Tetragonal CsYZr2O6 from first principles

CsYZr2O6 was built from CsLaTi2O6 (P4/mmm; itself made from BaTiO3 by substitution) by replacing La by Nd, then replacing Nd by Y, then replacing Ti by Zr.

We optimised the atoms and lattice with plane-wave PBE in VASP, keeping the symmetry. For comparison we relaxed it with the machine-learned potential PET-OMat-S.

Computing times, on virtual CPUs of a shared server
Method | k-points | One run
PBE (VASP) | 8×8×4 | 3.6 min on 2 CPUs
PET-OMat-S | n/a | under 1 s on 1 CPU
One run is the wall time to compute the 10-atom cell from scratch, at fixed geometry with those k-points, plus any analysis of its bands, orbitals and charges, which differs between methods.

A machine-learned potential finds that this structure, once disturbed, distorts and gains at least 78 meV per atom.

The crystal is tetragonal (P4/mmm). Its primitive cell in JSON:
{"lattice_angstrom": [[4.1649, 0.0, 0.0], [0.0, 4.1649, 0.0], [0.0, 0.0, 8.3356]], "species": ["O", "O", "O", "O", "O", "O", "Zr", "Zr", "Cs", "Y"], "fractional": [[0.0, 0.0, 0.0], [0.5, 0.0, 0.702], [0.0, 0.5, 0.702], [0.0, 0.0, 0.5], [0.5, 0.0, 0.298], [0.0, 0.5, 0.298], [0.0, 0.0, 0.744], [0.0, 0.0, 0.256], [0.5, 0.5, 0.0], [0.5, 0.5, 0.5]]}

Property | PBE | PET-OMat-S
Band gap (eV) | 2.58 | n/a
Formation energy (eV/atom) | −3.030 | n/a
Volume per atom (Å³) | 14.46 | 14.44
Bulk modulus (GPa) | n/a | 150
Harmonic-mean electron mass (m_e) | 0.530 | n/a

In PBE the gap is indirect; the valence edge is mainly O p; the conduction edge is mainly Zr d and Y d.

At 0 K, PET-OMat-S finds it unstable, with imaginary vibration at the zone centre (down to 161i cm⁻¹).